Crystal record: CdMn2O4 (Imma)

CdMn2O4 was built from MgFe2O4 (Imma) by replacing Mg by Cd, then replacing Fe by Mn.

We optimised the atoms and lattice with plane-wave HSE06 in our DFT code, keeping the symmetry. For comparison we relaxed it with r2SCAN (our DFT code) and the machine-learned potential PET-OMat-S.

Computing times, on virtual CPUs of a shared AMD EPYC server
Method | k-points | One run
HSE06 (our DFT code) | 4×4×4 | 57 s on 4 CPUs
r2SCAN (our DFT code) | 6×6×6 | 2.4 min on 1 CPU
MS1 (VASP) | 6×6×6 | not given
r2SCAN+rVV10 (our DFT code) | 6×6×6 | 52 s on 1 CPU
HSE03 (our DFT code) | 3×3×3 | 43 s on 2 CPUs
PET-OMat-S | n/a | under 1 s on 1 CPU
One run is the wall time to compute the 14-atom cell from scratch, at fixed geometry with those k-points, plus any analysis of its bands, orbitals and charges, which differs between methods. Semilocal runs correct the energies, forces and stresses of HSE06 (our DFT code) and HSE03 (our DFT code) for a coarse k-mesh, and a single run's time leaves them out.

The formation energy's elemental references include antiferromagnetic fcc Mn. Bulk CdMn2O4 was computed with one antiparallel order, which can lower its symmetry. At its relaxed geometry under PBEsol, the parallel order ends about 115 meV per magnetic atom higher, and no other order was tried.

The crystal is orthorhombic (Imma). Its primitive cell in POSCAR format:
CdMn2O4
1.0
-2.9715 3.0666 4.5598
2.9715 -3.0666 4.5598
2.9715 3.0666 -4.5598
O Cd Mn
8 2 4
Direct
0.7948 0.254 0.5408
0.2052 0.746 0.4592
0.2131 0.254 0.9592
0.7869 0.746 0.0408
0.7953 0.3021 0.0068
0.2047 0.6979 0.9932
0.7953 0.7884 0.4932
0.2047 0.2116 0.5068
0.5 0 0.5
0 0 0
0 0.5 0
0 0 0.5
0.3571 0.6071 0.75
0.6429 0.3929 0.25

Band gap (eV): HSE06 gives 1.62, r2SCAN gives 0.50
Formation energy (eV/atom): HSE06 gives −1.506, r2SCAN gives −1.734
Spin moment per atom (μB): HSE06 gives 0.29, r2SCAN gives 0.29
Volume per atom (Å³): HSE06 gives 11.87, r2SCAN gives 11.75, PET-OMat-S gives 12.57

PBEsol in our DFT code disagrees on the band gap, giving 0.00 eV. LDA in the program GPAW disagrees on the band gap, giving 0.09 eV. PBEsol+DMFT in the program w2dynamics has no result, as it moved more charge than its fixed density allows.

At 0 K, PBEsol in our DFT code finds no imaginary vibration at the zone centre.